Relaxed structures: LaPdTl

In LaPdTl, one Tl atom in 9 was replaced by Ge, Hg or Pb. All runs used one cell of 27 atoms, in which the atoms and the lattice relaxed.

LaPdTl (P31m), relaxed in PBEsol:
{"group": "P31m", "cell": {"a": 7.847, "c": 4.008}, "sites": [["La", "3c", 0, 0.5912, 0.0002], ["Pd", "1a", 0, 0, 0.9997], ["Pd", "2b", "1/3", "2/3", 0.5002], ["Tl", "3c", 0, 0.2569, 0.4998]]}

LaPdTl (P31m), relaxed in r2SCAN+rVV10:
{"group": "P31m", "cell": {"a": 7.927, "c": 4.0}, "sites": [["La", "3c", 0, 0.5911, 0.0001], ["Pd", "1a", 0, 0, 0.9997], ["Pd", "2b", "1/3", "2/3", 0.5001], ["Tl", "3c", 0, 0.2571, 0.4999]]}

LaPdTl (P31m), relaxed in HSE06:
{"group": "P31m", "cell": {"a": 7.998, "c": 3.998}, "sites": [["La", "3c", 0, 0.5905, 0.0003], ["Pd", "1a", 0, 0, 0.9994], ["Pd", "2b", "1/3", "2/3", 0.5001], ["Tl", "3c", 0, 0.2576, 0.4998]]}

Ge substituting for Tl in LaPdTl (P31m), 1 in 9, relaxed in r2SCAN:
27
Lattice="3.9462 6.8529 4.035 7.9079 -0.0089 -4.035 -3.9603 6.8595 -4.0324" pbc="T T T"
Pd 3.807 7.093 -7.778
Pd 3.838 7.039 -4.329
La 5.603 3.982 -4.061
La 0.777 6.9 -4.094
La 5.49 9.621 -4.094
Tl 2.996 5.125 -2.134
Tl -1.838 6.822 -2.057
Tl 5.917 6.812 -2.134
Tl 6.865 11.846 -2.057
Ge 6.824 1.868 -2.014
Pd 4.044 2.263 -2.008
Pd 0.04 4.539 -2.036
Pd 7.872 4.473 -2.008
Tl 2.962 8.557 -2.003
Pd 7.903 9.079 -2.036
Pd 0.006 9.151 -1.997
Pd 3.926 11.415 -1.997
La 1.62 2.869 0.049
La 5.573 4.035 0.011
La 0.755 6.819 0.006
Pd 3.985 6.785 0.014
La 8.559 6.876 0.049
La 5.571 9.599 0.006
La 1.63 10.865 0.023
Tl 2.963 8.556 2.015
Tl 2.963 5.154 2.163
Tl 5.909 6.855 2.163

Ge substituting for Tl in LaPdTl (P31m), 1 in 9, relaxed in PBEsol:
27
Lattice="3.898 6.7573 4.0016 7.801 -0.0029 -4.0016 -3.902 6.7585 -3.9996" pbc="T T T"
Pd 3.802 6.923 -4.251
La 0.766 6.802 -4.052
La 5.425 9.492 -4.052
La 5.535 3.922 -4.026
Pd 7.672 0.221 -3.753
Tl 2.957 5.044 -2.113
Tl 5.853 6.716 -2.113
Ge 6.743 1.83 -1.994
Pd 3.995 2.234 -1.991
Pd 7.767 4.411 -1.991
Pd 0.042 4.479 -2.026
Tl -1.819 6.731 -2.032
Tl 2.922 8.448 -1.974
Pd 0.011 9.025 -1.977
Pd 7.799 8.958 -2.026
Pd 3.877 11.257 -1.977
Tl 6.779 11.696 -2.032
La 1.598 2.829 0.047
La 5.505 3.973 0.009
La 0.747 6.72 -0.001
Pd 3.939 6.687 0.008
La 8.45 6.785 0.047
La 5.506 9.468 -0.001
La 1.607 10.725 0.024
Tl 2.924 8.445 1.979
Tl 2.92 5.079 2.137
Tl 5.84 6.765 2.137

Ge substituting for Tl in LaPdTl (P31m), 1 in 9, relaxed in r2SCAN+rVV10:
27
Lattice="3.9261 6.8138 4.0088 7.864 -0.0068 -4.0088 -3.9366 6.8184 -4.0063" pbc="T T T"
Pd 3.795 7.041 -7.729
Pd 3.827 6.986 -4.299
La 0.774 6.858 -4.068
La 5.463 9.565 -4.068
La 5.571 3.965 -4.039
Tl 2.981 5.097 -2.124
Tl 5.886 6.774 -2.124
Ge 6.787 1.858 -2.002
Pd 4.015 2.255 -1.994
Pd 0.042 4.513 -2.026
Pd 7.829 4.457 -1.994
Tl -1.821 6.785 -2.044
Tl 2.948 8.508 -1.991
Pd 7.861 9.027 -2.026
Pd 0.01 9.101 -1.982
Pd 3.903 11.349 -1.982
Tl 6.825 11.776 -2.044
La 1.616 2.859 0.049
La 5.542 4.016 0.012
Pd 3.966 6.744 0.014
La 0.755 6.778 0.005
La 8.506 6.836 0.049
La 5.542 9.542 0.005
La 1.622 10.804 0.026
Tl 2.949 8.506 2.005
Tl 2.947 5.127 2.154
Tl 5.877 6.819 2.154

Ge substituting for Tl in LaPdTl (P31m), 1 in 9, relaxed in HSE06:
27
Lattice="3.9418 6.8581 4.025 7.9101 -0.0154 -4.025 -3.9671 6.8711 -4.0225" pbc="T T T"
Pd 3.802 7.1 -7.714
Pd 3.835 7.044 -4.365
La 5.601 3.984 -4.057
La 0.776 6.911 -4.096
La 5.479 9.626 -4.096
Tl 2.997 5.141 -2.141
Tl -1.824 6.828 -2.061
Tl 5.901 6.817 -2.141
Tl 6.851 11.836 -2.061
Ge 6.813 1.884 -2.01
Pd 4.035 2.271 -2.002
Pd 0.038 4.542 -2.032
Pd 7.868 4.483 -2.002
Tl 2.963 8.553 -2.021
Pd 7.899 9.081 -2.032
Pd 0.006 9.163 -1.992
Pd 3.913 11.42 -1.992
La 5.568 4.042 0.013
La 0.756 6.827 0.008
Pd 3.98 6.792 0.02
La 5.561 9.601 0.008
La 1.633 10.857 0.03
La 1.623 2.884 0.054
La 8.542 6.879 0.054
Tl 2.963 8.554 2.04
Tl 2.967 5.164 2.177
Tl 5.896 6.855 2.177

Hg substituting for Tl in LaPdTl (P31m), 1 in 9, relaxed in r2SCAN:
27
Lattice="3.9571 6.8905 4.0287 7.9459 -0.0183 -4.0287 -3.988 6.9074 -4.0271" pbc="T T T"
Pd 3.96 6.886 -8.033
Pd 3.959 6.888 -4.064
La 5.589 4.064 -4.031
La 0.737 6.906 -4.046
La 5.554 9.686 -4.046
Hg 6.894 1.803 -2.025
Pd 3.936 2.308 -2.01
Pd -0.001 4.6 -2.018
Pd 7.936 4.618 -2.01
Tl 2.948 5.135 -2.012
Tl -1.936 6.893 -2.026
Tl 5.982 6.887 -2.012
Tl 2.938 8.655 -2.026
Pd -0.018 9.193 -2.017
Pd 7.919 9.174 -2.018
Pd 3.951 11.484 -2.017
Tl 6.902 11.996 -2.026
La 1.604 2.808 0.012
La 5.59 4.062 -0.002
La 0.716 6.893 0.007
Pd 3.951 6.902 0.017
La 8.669 6.887 0.012
La 5.576 9.699 0.007
La 1.611 10.954 0.006
Tl 2.954 5.115 2.027
Tl 5.996 6.872 2.027
Tl 2.935 8.661 2.04

Hg substituting for Tl in LaPdTl (P31m), 1 in 9, relaxed in PBEsol:
27
Lattice="3.8988 6.7855 4.0054 7.8258 -0.0163 -4.0054 -3.9265 6.8009 -4.0044" pbc="T T T"
Pd 3.899 6.785 -7.975
Pd 3.9 6.783 -4.052
La 5.506 4.001 -4.007
La 0.73 6.804 -4.028
La 5.467 9.539 -4.028
Hg 6.791 1.775 -2.014
Pd 3.88 2.273 -1.998
Pd 0.001 4.527 -2.008
Pd 7.816 4.545 -1.998
Tl 2.905 5.06 -2.007
Tl -1.899 6.787 -2.016
Tl 5.89 6.783 -2.007
Tl 2.898 8.519 -2.019
Pd 7.803 9.032 -2.008
Pd -0.013 9.054 -2.006
Pd 3.89 11.307 -2.006
Tl 6.796 11.808 -2.016
La 1.58 2.772 0.017
La 5.505 4.003 -0.003
La 0.709 6.788 0.007
Pd 3.894 6.794 0.016
La 8.534 6.787 0.017
La 5.492 9.549 0.007
La 1.59 10.784 0.007
Tl 2.911 5.043 2.024
Tl 5.902 6.769 2.024
Tl 2.894 8.525 2.032

Hg substituting for Tl in LaPdTl (P31m), 1 in 9, relaxed in r2SCAN+rVV10:
27
Lattice="3.9338 6.8483 4.0054 7.8977 -0.0173 -4.0054 -3.9633 6.8647 -4.0044" pbc="T T T"
Pd 3.936 6.845 -7.985
La 5.556 4.039 -4.007
Pd 3.935 6.846 -4.042
La 0.734 6.865 -4.024
La 5.519 9.627 -4.024
Hg 6.854 1.79 -2.014
Pd 3.913 2.294 -1.998
Pd 0 4.572 -2.007
Pd 7.889 4.589 -1.998
Tl 2.93 5.104 -2.001
Tl 5.946 6.845 -2.001
Tl -1.923 6.85 -2.015
Tl 2.922 8.601 -2.015
Pd -0.017 9.137 -2.005
Pd 7.872 9.117 -2.007
Pd 3.927 11.414 -2.005
Tl 6.861 11.921 -2.015
La 1.595 2.792 0.013
La 5.557 4.037 -0.002
La 8.616 6.846 0.013
La 0.712 6.851 0.006
Pd 3.928 6.859 0.016
La 5.543 9.64 0.006
La 1.602 10.887 0.006
Tl 2.937 5.085 2.016
Tl 5.959 6.83 2.016
Tl 2.918 8.607 2.028

Hg substituting for Tl in LaPdTl (P31m), 1 in 9, relaxed in HSE06:
27
Lattice="3.9595 6.9088 4.0095 7.9629 -0.0254 -4.0095 -4.002 6.9316 -4.0066" pbc="T T T"
La 5.598 4.071 -4.01
La 0.725 6.919 -4.017
Pd 3.96 6.908 -4.02
La 5.568 9.715 -4.017
Hg 6.913 1.793 -2.016
Pd 3.94 2.313 -2.001
Pd -0.007 4.619 -2.007
Pd 7.949 4.628 -2.001
Tl 2.949 5.144 -1.991
Tl -1.957 6.916 -2.012
Tl 5.993 6.902 -1.991
Tl 2.932 8.689 -2.005
Pd -0.028 9.216 -2.005
Pd 7.926 9.199 -2.007
Pd 3.955 11.516 -2.005
Tl 6.912 12.036 -2.012
La 1.611 2.81 0.002
La 5.603 4.062 0.001
La 0.702 6.91 0.007
Pd 3.95 6.926 0.019
La 8.684 6.893 0.002
La 5.587 9.731 0.007
La 1.604 10.989 0.003
Pd -0.04 13.836 0.001
Tl 2.953 5.119 2.004
Tl 6.013 6.885 2.004
Tl 2.927 8.697 2.021

Pb substituting for Tl in LaPdTl (P31m), 1 in 9, relaxed in r2SCAN:
27
Lattice="3.9835 6.8935 4.047 7.9617 0.003 -4.047 -3.978 6.8901 -4.0466" pbc="T T T"
La 5.607 4.081 -4.062
La 0.73 6.895 -4.038
Pd 3.979 6.901 -4.032
La 5.609 9.712 -4.038
Pb 6.956 1.745 -2.031
Pd 3.992 2.304 -2.021
Pd 0.001 4.593 -2.025
Pd 7.954 4.591 -2.021
Tl 2.968 5.128 -2.02
Tl -1.936 6.895 -2.034
Tl 6.021 6.89 -2.02
Tl 2.967 8.654 -1.962
Pd 0 9.188 -2.02
Pd 7.967 9.193 -2.025
Pd 3.988 11.491 -2.02
Tl 6.942 12.02 -2.034
La 1.632 2.826 -0.012
La 5.615 4.067 0.023
La 0.708 6.884 0.001
Pd 4.001 6.863 0.022
La 8.682 6.897 -0.012
La 5.629 9.726 0.001
La 1.621 10.985 -0.008
Tl 2.943 5.113 2.031
Tl 6.046 6.904 2.031
Tl 2.958 8.67 1.968
Pd 3.977 6.905 4.014

Pb substituting for Tl in LaPdTl (P31m), 1 in 9, relaxed in PBEsol:
27
Lattice="3.9265 6.7935 4.0196 7.8466 0.0037 -4.0196 -3.9196 6.789 -4.0188" pbc="T T T"
La 5.528 4.02 -4.034
La 0.716 6.792 -4.012
Pd 3.923 6.799 -4.009
La 5.533 9.573 -4.012
Pb 6.853 1.724 -2.013
Pd 3.937 2.268 -2.009
Pd 0 4.526 -2.011
Pd 7.841 4.522 -2.009
Tl 2.924 5.049 -2.011
Tl -1.904 6.794 -2.014
Tl 5.938 6.79 -2.011
Tl 2.923 8.531 -1.965
Pd 0.001 9.056 -2.007
Pd 7.854 9.06 -2.011
Pd 3.93 11.324 -2.007
Tl 6.842 11.843 -2.014
La 1.61 2.786 -0.008
La 5.532 4.013 0.018
La 0.705 6.786 -0.001
Pd 3.942 6.767 0.012
La 8.555 6.796 -0.008
La 5.544 9.58 -0.001
La 1.6 10.823 -0.004
Tl 2.904 5.046 2.018
Tl 5.951 6.805 2.018
Tl 2.919 8.538 1.968
Pd 3.921 6.803 4.002

Pb substituting for Tl in LaPdTl (P31m), 1 in 9, relaxed in r2SCAN+rVV10:
27
Lattice="3.9596 6.8541 4.0215 7.9157 0.0021 -4.0215 -3.9558 6.8516 -4.021" pbc="T T T"
La 5.574 4.058 -4.037
La 0.725 6.855 -4.012
Pd 3.955 6.862 -4.006
La 5.576 9.656 -4.012
Pb 6.916 1.734 -2.02
Pd 3.97 2.291 -2.009
Pd 0 4.568 -2.013
Pd 7.907 4.563 -2.009
Tl 2.952 5.099 -2.003
Tl 5.984 6.849 -2.003
Tl -1.927 6.856 -2.023
Pd -0.002 9.135 -2.008
Pd 7.919 9.14 -2.013
Pd 3.965 11.425 -2.008
Tl 6.902 11.953 -2.023
Tl 2.949 8.605 -1.947
La 1.622 2.809 -0.013
La 5.585 4.039 0.024
La 0.7 6.845 0.002
Pd 3.977 6.824 0.026
La 8.631 6.856 -0.013
La 5.597 9.673 0.002
La 1.61 10.923 -0.009
Tl 2.924 5.082 2.017
Tl 6.012 6.865 2.017
Tl 2.938 8.623 1.954
Pd 3.952 6.867 3.983

Pb substituting for Tl in LaPdTl (P31m), 1 in 9, relaxed in HSE06:
27
Lattice="3.9931 6.9059 4.0279 7.9772 0.0052 -4.0279 -3.9843 6.9009 -4.0283" pbc="T T T"
La 5.621 4.086 -4.042
La 0.731 6.909 -4.018
Pd 3.985 6.92 -4.008
La 5.622 9.732 -4.018
Pb 6.974 1.743 -2.028
Pd 4.005 2.308 -2.012
Pd 0.003 4.603 -2.018
Pd 7.969 4.596 -2.012
Tl 2.978 5.138 -2
Tl -1.943 6.907 -2.029
Tl 6.032 6.901 -2
Pd 0.001 9.2 -2.011
Pd 7.983 9.21 -2.018
Pd 4.002 11.51 -2.011
Tl 6.96 12.047 -2.029
Tl 2.974 8.671 -1.939
La 1.637 2.831 -0.016
La 5.636 4.061 0.026
La 0.698 6.896 0.003
Pd 4.009 6.878 0.035
La 8.7 6.909 -0.016
La 5.65 9.755 0.003
La 1.627 11.004 -0.014
Tl 2.959 8.697 1.949
Tl 2.947 5.112 2.016
Tl 6.07 6.915 2.016
Pd 3.983 6.924 3.978
